Relaxed structures: Fe4Co3Pt

In Fe4Co3Pt, every Pt atom was replaced by Mn or Ni. Each began in the structure of Fe4Co3Pt, and the atoms and the lattice relaxed within its symmetry.

Fe4Co3Pt (I4/mmm), spin-polarized, relaxed in N12 (VASP):
{"group": "I4/mmm", "cell": {"a": 3.856, "c": 12.53}, "sites": [["Co", "2b", 0, 0, 0.5], ["Co", "4e", 0, 0, 0.2522], ["Fe", "8g", 0, 0.5, 0.1337], ["Pt", "2a", 0, 0, 0]]}

Fe4Co3Ni (I4/mmm), spin-polarized, relaxed in N12 (VASP):
{"group": "I4/mmm", "cell": {"a": 3.973, "c": 11.113}, "sites": [["Co", "2b", 0, 0, 0.5], ["Co", "4e", 0, 0, 0.2487], ["Fe", "8g", 0, 0.5, 0.1258], ["Ni", "2a", 0, 0, 0]]}

Fe4Co3Ni (I4/mmm), spin-polarized, relaxed in r2SCAN (VASP):
{"group": "I4/mmm", "cell": {"a": 4.008, "c": 11.367}, "sites": [["Co", "2b", 0, 0, 0.5], ["Co", "4e", 0, 0, 0.2496], ["Fe", "8g", 0, 0.5, 0.126], ["Ni", "2a", 0, 0, 0]]}

Fe4Co3Ni (I4/mmm), held on the lattice of Fe4Co3Pt, spin-polarized, relaxed in PBEsol (VASP):
{"group": "I4/mmm", "cell": {"a": 3.822, "c": 12.739}, "sites": [["Co", "2b", 0, 0, 0.5], ["Co", "4e", 0, 0, 0.2511], ["Fe", "8g", 0, 0.5, 0.1275], ["Ni", "2a", 0, 0, 0]]}
